Crystal record: YHo2Cs3Se6 (C2/m)

This crystal was derived from HoTlSe2 (R-3m) by replacing Tl by Cs, then replacing 33.3% of the Ho by Y in an ordered pattern.

How was it computed?
We optimised the atoms and lattice with plane-wave PBEsol in our DFT code, keeping the symmetry. We then ran the hybrid HSE06 (VASP) on the result.

Computing times, on virtual CPUs of a shared AMD EPYC server
Method | k-points | One run
PBEsol (our DFT code) | 4×4×3 | 83 s on 8 CPUs
r2SCAN (VASP) | 4×4×3 | not given
HSE06 (VASP) | 2×2×2 | not given
One run is the wall time to compute the 12-atom cell from scratch, at fixed geometry with those k-points, plus any analysis of its bands, orbitals and charges, which differs between methods.

PBEsol: Without U the 4f levels lie too near the Fermi level. HSE06: An open 4f shell can settle in one of several states. Bulk YHo2Cs3Se6 was computed with parallel spins. At its relaxed geometry under PBEsol, the lower of two antiparallel starts ends about 55 meV per magnetic atom lower, so the moment, gap and stability given are not the ground state's.

What does the calculation predict?
Property | Method and value
Band gap (eV) | PBEsol gives 0.18, HSE06 gives 2.58
Formation energy (eV/atom) | PBEsol gives −1.709
Spin moment per atom (μB) | PBEsol gives 0.67, HSE06 gives 0.67
Volume per atom (Å³) | PBEsol gives 31.22

The PBEsol gap is so narrow that the bands may be crossed or inverted. HLE16 in the program VASP has no result, as it failed a test of convergence. The hybrid M08-SO in the program VASP has no result, as it failed a test of convergence.

What is known of its stability?
At 0 K, the machine-learned potential PET-OMat-S+D3(BJ) finds no imaginary vibration at the zone centre.

Where are the atoms?
The crystal is monoclinic (C2/m). Its primitive cell in fractional coordinates:
a, b, c = 7.264, 7.264, 8.549 Å; α, β, γ = 106.45°, 81.86°, 120°
Se 0 0.7716 0.3139
Se 0.3336 0.4379 0.3138
Se 0.6664 0.1043 0.3138
Se 0.3336 0.8957 0.6862
Se 0.6664 0.5621 0.6862
Se 0 0.2284 0.6861
Y 0 0.5 0.5
Ho 0.3333 0.1667 0.5
Ho 0.6667 0.8333 0.5
Cs 0 0 0
Cs 0.333 0.6665 0
Cs 0.667 0.3335 0